Relaxed structures: Y2ZnIn

In Y2ZnIn, a fraction x of the Y atoms was replaced by Lu. Every composition used one cell of 8 atoms with 4 of these sites, and the atoms and the lattice relaxed.

Y2ZnIn (I4/mmm), relaxed in PBEsol (our DFT code):
{"group": "I4/mmm", "cell": {"a": 5.123, "c": 7.263}, "sites": [["In", "2b", 0, 0, 0.5], ["Y", "4d", 0, 0.5, 0.25], ["Zn", "2a", 0, 0, 0]]}

Y2ZnIn (I4/mmm), relaxed in BEEF-vdW (VASP):
{"group": "I4/mmm", "cell": {"a": 5.215, "c": 7.392}, "sites": [["In", "2b", 0, 0, 0.5], ["Y", "4d", 0, 0.5, 0.25], ["Zn", "2a", 0, 0, 0]]}

Y3LuZn2In2 (P-4m2), relaxed in r2SCAN (our DFT code):
{"group": "P-4m2", "cell": {"a": 5.147, "c": 7.313}, "sites": [["In", "2g", 0, 0.5, 0.7547], ["Lu", "1b", 0.5, 0.5, 0], ["Y", "1a", 0, 0, 0], ["Y", "1c", 0.5, 0.5, 0.5], ["Y", "1d", 0, 0, 0.5], ["Zn", "2g", 0, 0.5, 0.2434]]}

YLuZnIn (I-4m2), relaxed in PBEsol (our DFT code):
{"group": "I-4m2", "cell": {"a": 5.063, "c": 7.175}, "sites": [["In", "2b", 0, 0, 0.5], ["Lu", "2d", 0, 0.5, 0.75], ["Y", "2c", 0, 0.5, 0.25], ["Zn", "2a", 0, 0, 0]]}

YLu3Zn2In2 (P-4m2), relaxed in r2SCAN (our DFT code):
{"group": "P-4m2", "cell": {"a": 5.08, "c": 7.21}, "sites": [["In", "2g", 0, 0.5, 0.745], ["Lu", "1a", 0, 0, 0], ["Lu", "1c", 0.5, 0.5, 0.5], ["Lu", "1d", 0, 0, 0.5], ["Y", "1b", 0.5, 0.5, 0], ["Zn", "2g", 0, 0.5, 0.257]]}

Lu2ZnIn (I4/mmm), relaxed in PBEsol (our DFT code):
{"group": "I4/mmm", "cell": {"a": 5.003, "c": 7.081}, "sites": [["In", "2b", 0, 0, 0.5], ["Lu", "4d", 0, 0.5, 0.25], ["Zn", "2a", 0, 0, 0]]}

Lu2ZnIn (I4/mmm), relaxed in HSE06 (our DFT code):
{"group": "I4/mmm", "cell": {"a": 5.098, "c": 7.208}, "sites": [["In", "2b", 0, 0, 0.5], ["Lu", "4d", 0, 0.5, 0.25], ["Zn", "2a", 0, 0, 0]]}
